Crystal record: CuInGe2O6 (R3)

This crystal was modelled from CuInSn2O6 (R3; itself made from CdSnO3 by substitution) by replacing Sn by Ge.

How was it computed?
r2SCAN: meta-GGA DFT (VASP), gave the structure
PBE: plane-wave DFT (VASP), relaxed for itself
MACE-MPA-0: machine-learned potential, relaxed for itself

Computing times, on virtual CPUs of a shared server
Method | k-points | One run
r2SCAN (VASP) | 8×8×8 | not given
r2SCAN (GPAW) | 8×8×8 | 6.6 min on 8 CPUs
PBE (VASP) | 8×8×8 | not given
SCAN (VASP) | 8×8×8 | not given
MACE-MPA-0 | n/a | under 1 s on 1 CPU
One run is the wall time to compute the 10-atom cell from scratch, at fixed geometry with those k-points, plus any analysis of its bands, orbitals and charges, which differs between methods.

The density of states is a broadened average over interpolated bands, and can be 20% or more from the value at the Fermi level itself. The orbitals' densities at the program's own Fermi level add up to more than the r2SCAN density of states. Two such values in three are over 10% too low, and some by half. A review of the runs doubts the density of states, as the average over energy may be centred away from the program's own Fermi level.

Where are the atoms?
The crystal is trigonal (R3). Its primitive cell in JSON:
{"lattice_angstrom": [[2.523, 1.4567, 4.8866], [-2.523, 1.4567, 4.8866], [0.0, -2.9133, 4.8866]], "species": ["O", "O", "O", "O", "O", "O", "Cu", "In", "Ge", "Ge"], "fractional": [[0.435, 0.0292, 0.8013], [0.2037, 0.5584, 0.9385], [0.9385, 0.2037, 0.5584], [0.0292, 0.8013, 0.435], [0.8013, 0.435, 0.0292], [0.5584, 0.9385, 0.2037], [0.4, 0.4, 0.4], [0.6388, 0.6388, 0.6388], [0.1564, 0.1564, 0.1564], [0.8386, 0.8386, 0.8386]]}

What does the calculation predict?
Property | Method and value
Formation energy (eV/atom) | r2SCAN gives −1.596, PBE gives −1.369, MACE-MPA-0 gives −1.517
Volume per atom (Å³) | r2SCAN gives 10.78, PBE gives 11.27, MACE-MPA-0 gives 11.22
Bulk modulus (GPa) | MACE-MPA-0 gives 134
Density of states within 0.4 eV of E_F (states/eV per atom) | r2SCAN gives 0.07, PBE gives 0.11

It has no band gap in r2SCAN.

What is known of its stability?
At 0 K, MACE-MPA-0 finds no imaginary vibration in a supercell of 80 atoms.